Relaxed structures: GeGa2Te4

Hydrostatic pressure was applied to GeGa2Te4. The atoms and the lattice relaxed at each pressure.

GeGa2Te4 (R-3m), unstable to distortion according to a learned potential, relaxed in r2SCAN+D3(BJ) (VASP) (doubtful: two programs disagree under rev-vdW-DF2):
{"group": "R-3m", "cell": {"a": 3.936, "c": 42.616}, "sites": [["Ga", "6c", 0, 0, 0.1439], ["Ge", "3a", 0, 0, 0], ["Te", "6c", 0, 0, 0.294], ["Te", "6c", 0, 0, 0.4439]]}

GeGa2Te4 (R-3m), at 1.5 GPa, relaxed in r2SCAN+D3(BJ) (VASP):
{"group": "R-3m", "cell": {"a": 3.9, "c": 41.528}, "sites": [["Ga", "6c", 0, 0, 0.1442], ["Ge", "3a", 0, 0, 0], ["Te", "6c", 0, 0, 0.2929], ["Te", "6c", 0, 0, 0.4428]]}

GeGa2Te4 (R-3m), at 1.5 GPa, relaxed in rev-vdW-DF2 (VASP):
{"group": "R-3m", "cell": {"a": 3.939, "c": 40.588}, "sites": [["Ga", "6c", 0, 0, 0.1445], ["Ge", "3a", 0, 0, 0], ["Te", "6c", 0, 0, 0.2906], ["Te", "6c", 0, 0, 0.44]]}

GeGa2Te4 (R-3m), at 1.5 GPa, relaxed in LDA (CP2K):
{"group": "R-3m", "cell": {"a": 3.886, "c": 40.069}, "sites": [["Ga", "6c", 0, 0, 0.1447], ["Ge", "3a", 0, 0, 0], ["Te", "6c", 0, 0, 0.291], ["Te", "6c", 0, 0, 0.4408]]}

GeGa2Te4 (R-3m), at 3 GPa, relaxed in r2SCAN+D3(BJ) (VASP):
{"group": "R-3m", "cell": {"a": 3.871, "c": 40.63}, "sites": [["Ga", "6c", 0, 0, 0.1445], ["Ge", "3a", 0, 0, 0], ["Te", "6c", 0, 0, 0.2919], ["Te", "6c", 0, 0, 0.4417]]}

GeGa2Te4 (R-3m), at 3 GPa, relaxed in rev-vdW-DF2 (VASP):
{"group": "R-3m", "cell": {"a": 3.907, "c": 40.02}, "sites": [["Ga", "6c", 0, 0, 0.145], ["Ge", "3a", 0, 0, 0], ["Te", "6c", 0, 0, 0.2901], ["Te", "6c", 0, 0, 0.4396]]}

GeGa2Te4 (R-3m), at 3 GPa, relaxed in LDA (CP2K):
{"group": "R-3m", "cell": {"a": 3.862, "c": 39.463}, "sites": [["Ga", "6c", 0, 0, 0.1452], ["Ge", "3a", 0, 0, 0], ["Te", "6c", 0, 0, 0.2904], ["Te", "6c", 0, 0, 0.4403]]}

GeGa2Te4 (R-3m), at 4.5 GPa, relaxed in r2SCAN+D3(BJ) (VASP) (doubtful: two programs disagree under rev-vdW-DF2):
{"group": "R-3m", "cell": {"a": 3.849, "c": 39.865}, "sites": [["Ga", "6c", 0, 0, 0.1449], ["Ge", "3a", 0, 0, 0], ["Te", "6c", 0, 0, 0.2911], ["Te", "6c", 0, 0, 0.4408]]}

GeGa2Te4 (R-3m), at 4.5 GPa, relaxed in rev-vdW-DF2 (VASP) (doubtful: two programs disagree under rev-vdW-DF2):
{"group": "R-3m", "cell": {"a": 3.875, "c": 39.645}, "sites": [["Ga", "6c", 0, 0, 0.1455], ["Ge", "3a", 0, 0, 0], ["Te", "6c", 0, 0, 0.2897], ["Te", "6c", 0, 0, 0.4394]]}

GeGa2Te4 (R-3m), at 4.5 GPa, relaxed in LDA (CP2K):
{"group": "R-3m", "cell": {"a": 3.838, "c": 39.044}, "sites": [["Ga", "6c", 0, 0, 0.1456], ["Ge", "3a", 0, 0, 0], ["Te", "6c", 0, 0, 0.2901], ["Te", "6c", 0, 0, 0.4399]]}
